Computed properties of SnSi3C2Ge2 (Cm)

The starting structure is that of SiGe (F-43m), with 1/4 of the Si replaced by Sn and 1/2 of the Ge replaced by C in one ordered arrangement.

How was it computed?
The geometry is from PBE (GPAW, 550 eV cutoff) under symmetry constraints. Values from the machine-learned potential PET-OMat-S follow a separate relaxation.

Computing times, on virtual CPUs of a shared server
Method | k-points | One run
PBE (GPAW) | 12×12×6 | 6.9 min on 8 CPUs
PET-OMat-S | n/a | under 1 s on 1 CPU
One run is the wall time to compute the 8-atom cell from scratch, at fixed geometry with those k-points, plus any analysis of its bands, orbitals and charges, which differs between methods.

The density of states is a broadened average over interpolated bands, and can be 20% or more from the value at the Fermi level itself. The formation energy's elemental references include diamond-cubic C. The k-mesh alone can make changes of about 3% in the density of states, so its trend here is hardly resolved.

Where are the atoms?
The crystal is monoclinic (Cm). Its primitive cell in extended XYZ format, in Å:
8
Lattice="-6.0041 -1.812 0.0003 -6.0041 1.812 0.0003 0.9766 0 -6.2869" pbc="T T T"
C -4.638 0 -4.973
C -7.634 0 -3.525
Si -10.892 0 -5.963
Si -5.716 0 -3.347
Si -8.552 0 -1.882
Ge -10.954 0 -1.971
Ge -2.078 0 -0.488
Sn -2.425 0 -4.567

What does the calculation predict?
Formation energy (eV/atom): PBE gives 0.314, PET-OMat-S gives 0.298
Volume per atom (Å³): PBE gives 17.10, PET-OMat-S gives 16.96
Bulk modulus (GPa): PET-OMat-S gives 101
Density of states at E_F (states/eV per atom): PBE gives 0.09

It has no band gap in PBE.

What is known of its stability?
At 0 K, PET-OMat-S finds no imaginary vibration in a supercell of 64 atoms. In PBE it is unstable against its elements.